Relaxed structures: FeCoPtNi

In FeCoPtNi, every Fe atom was replaced by Al, Mn, Cu or Ru. Each began in the structure of FeCoPtNi, and the atoms and the lattice relaxed within its symmetry.

CuCoPtNi (Pmmm), spin-polarized, relaxed in PBEsol (Quantum ESPRESSO):
{"group": "Pmmm", "cell": {"a": 3.58, "b": 3.647, "c": 3.657}, "sites": [["Co", "1g", 0, 0.5, 0.5], ["Cu", "1a", 0, 0, 0], ["Ni", "1d", 0.5, 0, 0.5], ["Pt", "1f", 0.5, 0.5, 0]]}

RuCoPtNi (Pmmm), held on the lattice of FeCoPtNi, spin-polarized, relaxed in PBEsol (Quantum ESPRESSO):
{"group": "Pmmm", "cell": {"a": 3.588, "b": 3.606, "c": 3.682}, "sites": [["Co", "1f", 0.5, 0.5, 0], ["Ni", "1d", 0.5, 0, 0.5], ["Pt", "1g", 0, 0.5, 0.5], ["Ru", "1a", 0, 0, 0]]}
